Relaxed structures: ScHfAl4

In ScHfAl4, every Hf atom was replaced by Ti, Zr, Nb or Ta. Each began in the structure of ScHfAl4, and the atoms and the lattice relaxed within its symmetry.

ScHfAl4 (F-43m), relaxed in vdW-DF-cx (VASP):
{"group": "F-43m", "cell": {"a": 7.476}, "sites": [["Al", "16e", 0.1249, 0.1249, 0.6249], ["Hf", "4c", 0.25, 0.25, 0.25], ["Sc", "4a", 0, 0, 0]]}

ScHfAl4 (F-43m), relaxed in MS1 (VASP):
{"group": "F-43m", "cell": {"a": 7.506}, "sites": [["Al", "16e", 0.1248, 0.1248, 0.6248], ["Hf", "4c", 0.25, 0.25, 0.25], ["Sc", "4a", 0, 0, 0]]}

ScHfAl4 (F-43m), relaxed in LAK (VASP):
{"group": "F-43m", "cell": {"a": 7.514}, "sites": [["Al", "16e", 0.1249, 0.1249, 0.6249], ["Hf", "4c", 0.25, 0.25, 0.25], ["Sc", "4a", 0, 0, 0]]}

ScHfAl4 (F-43m), relaxed in HSE06 (our DFT code):
{"group": "F-43m", "cell": {"a": 7.498}, "sites": [["Al", "16e", 0.1248, 0.1248, 0.6248], ["Hf", "4c", 0.25, 0.25, 0.25], ["Sc", "4a", 0, 0, 0]]}

ScTiAl4 (F-43m), relaxed in PBEsol (our DFT code):
{"group": "F-43m", "cell": {"a": 7.375}, "sites": [["Al", "16e", 0.1248, 0.1248, 0.6248], ["Sc", "4a", 0, 0, 0], ["Ti", "4c", 0.25, 0.25, 0.25]]}

ScTiAl4 (F-43m), relaxed in MS1 (VASP):
{"group": "F-43m", "cell": {"a": 7.433}, "sites": [["Al", "16e", 0.1247, 0.1247, 0.6247], ["Sc", "4a", 0, 0, 0], ["Ti", "4c", 0.25, 0.25, 0.25]]}

ScTiAl4 (F-43m), relaxed in LAK (VASP):
{"group": "F-43m", "cell": {"a": 7.423}, "sites": [["Al", "16e", 0.1247, 0.1247, 0.6247], ["Sc", "4a", 0, 0, 0], ["Ti", "4c", 0.25, 0.25, 0.25]]}

ScTiAl4 (F-43m), relaxed in HSE06 (our DFT code):
{"group": "F-43m", "cell": {"a": 7.399}, "sites": [["Al", "16e", 0.1247, 0.1247, 0.6247], ["Sc", "4a", 0, 0, 0], ["Ti", "4c", 0.25, 0.25, 0.25]]}

ScZrAl4 (F-43m), relaxed in MS1 (VASP):
{"group": "F-43m", "cell": {"a": 7.549}, "sites": [["Al", "16e", 0.1249, 0.1249, 0.6249], ["Sc", "4a", 0, 0, 0], ["Zr", "4c", 0.25, 0.25, 0.25]]}

ScZrAl4 (F-43m), relaxed in LAK (VASP):
{"group": "F-43m", "cell": {"a": 7.557}, "sites": [["Al", "16e", 0.125, 0.125, 0.625], ["Sc", "4a", 0, 0, 0], ["Zr", "4c", 0.25, 0.25, 0.25]]}

ScNbAl4 (F-43m), relaxed in PBEsol (our DFT code):
{"group": "F-43m", "cell": {"a": 7.347}, "sites": [["Al", "16e", 0.1247, 0.1247, 0.6247], ["Nb", "4c", 0.25, 0.25, 0.25], ["Sc", "4a", 0, 0, 0]]}

ScNbAl4 (F-43m), relaxed in MS1 (VASP):
{"group": "F-43m", "cell": {"a": 7.397}, "sites": [["Al", "16e", 0.1247, 0.1247, 0.6247], ["Nb", "4c", 0.25, 0.25, 0.25], ["Sc", "4a", 0, 0, 0]]}

ScNbAl4 (F-43m), relaxed in LAK (VASP):
{"group": "F-43m", "cell": {"a": 7.418}, "sites": [["Al", "16e", 0.1247, 0.1247, 0.6247], ["Nb", "4c", 0.25, 0.25, 0.25], ["Sc", "4a", 0, 0, 0]]}

ScNbAl4 (F-43m), relaxed in HSE06 (our DFT code):
{"group": "F-43m", "cell": {"a": 7.369}, "sites": [["Al", "16e", 0.1246, 0.1246, 0.6246], ["Nb", "4c", 0.25, 0.25, 0.25], ["Sc", "4a", 0, 0, 0]]}

ScTaAl4 (F-43m), relaxed in vdW-DF-cx (VASP):
{"group": "F-43m", "cell": {"a": 7.347}, "sites": [["Al", "16e", 0.1247, 0.1247, 0.6247], ["Sc", "4a", 0, 0, 0], ["Ta", "4c", 0.25, 0.25, 0.25]]}

ScTaAl4 (F-43m), relaxed in MS1 (VASP):
{"group": "F-43m", "cell": {"a": 7.371}, "sites": [["Al", "16e", 0.1246, 0.1246, 0.6246], ["Sc", "4a", 0, 0, 0], ["Ta", "4c", 0.25, 0.25, 0.25]]}

ScTaAl4 (F-43m), relaxed in LAK (VASP):
{"group": "F-43m", "cell": {"a": 7.386}, "sites": [["Al", "16e", 0.1246, 0.1246, 0.6246], ["Sc", "4a", 0, 0, 0], ["Ta", "4c", 0.25, 0.25, 0.25]]}

ScTiAl4 (F-43m), held on the lattice of ScHfAl4, relaxed in r2SCAN (our DFT code):
{"group": "F-43m", "cell": {"a": 7.484}, "sites": [["Al", "16e", 0.1248, 0.1248, 0.6248], ["Sc", "4a", 0, 0, 0], ["Ti", "4c", 0.25, 0.25, 0.25]]}

ScTiAl4 (F-43m), held on the lattice of ScHfAl4, relaxed in PBEsol (our DFT code):
{"group": "F-43m", "cell": {"a": 7.458}, "sites": [["Al", "16e", 0.1248, 0.1248, 0.6248], ["Sc", "4a", 0, 0, 0], ["Ti", "4c", 0.25, 0.25, 0.25]]}

ScTiAl4 (F-43m), held on the lattice of ScHfAl4, relaxed in MS1 (VASP):
{"group": "F-43m", "cell": {"a": 7.506}, "sites": [["Al", "16e", 0.1247, 0.1247, 0.6247], ["Sc", "4a", 0, 0, 0], ["Ti", "4c", 0.25, 0.25, 0.25]]}

ScTiAl4 (F-43m), held on the lattice of ScHfAl4, relaxed in LAK (VASP):
{"group": "F-43m", "cell": {"a": 7.514}, "sites": [["Al", "16e", 0.1247, 0.1247, 0.6247], ["Sc", "4a", 0, 0, 0], ["Ti", "4c", 0.25, 0.25, 0.25]]}

ScTiAl4 (F-43m), held on the lattice of ScHfAl4, relaxed in HSE06 (our DFT code):
{"group": "F-43m", "cell": {"a": 7.498}, "sites": [["Al", "16e", 0.1247, 0.1247, 0.6247], ["Sc", "4a", 0, 0, 0], ["Ti", "4c", 0.25, 0.25, 0.25]]}
